Crystal record: AgCo2Ni (P4mm)

AgCo2Ni was modelled from FeCo2Ni (P4mm; itself made from FeCo3 by substitution) by replacing Fe by Ag.

We optimised the atoms and lattice with plane-wave PBE in VASP, keeping the symmetry. For comparison we relaxed it with the machine-learned potential PET-OMat-S.

Computing times, on virtual CPUs of a shared server
Method | k-points | One run
PBE (VASP) | 15×15×5 | 2.1 min on 1 CPU
revTPSS (VASP) | 15×15×5 | 37 min on 1 CPU
PET-OMat-S | n/a | under 1 s on 1 CPU
One run is the wall time to compute the 4-atom cell from scratch, at fixed geometry with those k-points, plus any analysis of its bands, orbitals and charges, which differs between methods.

The plasma energy is the unscreened one, from the bands' slopes on the Fermi surface, which was sampled on a fine grid of its own, and not on the k-mesh. It is not the plasmon's energy, which is shifted by transitions between bands. Among metals that have been measured, Drude fits to optical data mostly come within 10% of such values for simple and noble metals. They are up to about 40% lower for transition metals and their compounds, and lower still for strongly correlated ones. The mean over directions is a root mean square. Bulk AgCo2Ni was computed with parallel spins. At its relaxed geometry under PBE, the lower of two antiparallel starts ends within 15 meV per magnetic atom, so the true order is left open.

data_AgCo2Ni
_symmetry_space_group_name_H-M 'P4mm'
_symmetry_Int_Tables_number 99
_cell_length_a 2.641
_cell_length_b 2.641
_cell_length_c 7.248
_cell_angle_alpha 90
_cell_angle_beta 90
_cell_angle_gamma 90
loop_
_atom_site_label
_atom_site_fract_x
_atom_site_fract_y
_atom_site_fract_z
Ag1 0 0 0.9987
Co1 0 0 0.497
Co2 0.5 0.5 0.2842
Ni1 0.5 0.5 0.72

Method | Formation energy (eV/atom) | Spin moment per atom (μB) | Volume per atom (Å³) | Drude plasma energy (mean over directions), in eV
PBE | 0.194 | 0.96 | 12.63 | 5.96
PET-OMat-S | 0.193 | n/a | 12.57 | n/a

It has no band gap in PBE, and the states at the Fermi level are mainly Co d and Ni d.

At 0 K, PET-OMat-S finds no imaginary vibration in a supercell of 64 atoms. In PBE it is unstable against its elements.